Relaxed structures: VS2

The amount of Sb in VS2 was varied, by putting it in place of one S atom in cells of 27, 12 and 6 atoms. In each cell the atoms and the lattice relaxed.

Sb substituting for S in VS2 (P-3m1), 5.56% Sb, relaxed in PBE+D3(BJ) (VASP):
{"group": "R3m", "cell": {"a": 9.469, "c": 16.86}, "sites": [["S", "3a", 0, 0, 0.3576], ["S", "3a", 0, 0, 0.6924], ["S", "9b", 0.1076, 0.2151, 0.8663], ["S", "9b", 0.1099, 0.2197, 0.1958], ["S", "9b", 0.1109, 0.2219, 0.5327], ["S", "18c", 0.002, 0.3342, 0.0246], ["Sb", "3a", 0, 0, 0.0015], ["V", "9b", 0.2129, 0.4257, 0.7819], ["V", "9b", 0.2162, 0.1081, 0.4459], ["V", "9b", 0.221, 0.442, 0.4443]]}

Sb substituting for S in VS2 (P-3m1), 12.5% Sb, spin-polarized, relaxed in PBE+D3(BJ) (VASP):
{"group": "P3m1", "cell": {"a": 6.331, "c": 5.651}, "sites": [["S", "1b", "1/3", "2/3", 0.7259], ["S", "3d", 0.1646, 0.3293, 0.2549], ["S", "3d", 0.3395, 0.1698, 0.7402], ["Sb", "1c", "2/3", "1/3", 0.3343], ["V", "1a", 0, 0, 0.9916], ["V", "3d", 0.0175, 0.5088, 0.9876]]}

Sb substituting for S in VS2 (P-3m1), 25% Sb, spin-polarized, relaxed in PBE+D3(BJ) (VASP):
6
Lattice="3.1675 0 0 -1.5837 2.7431 0 0 0 12.1046" pbc="T T T"
S 0 1.829 1.299
Sb 1.584 0.914 4.33
V 0 0 6.468
S 0 1.829 7.84
S 1.584 0.914 10.487
V 0 0 11.943
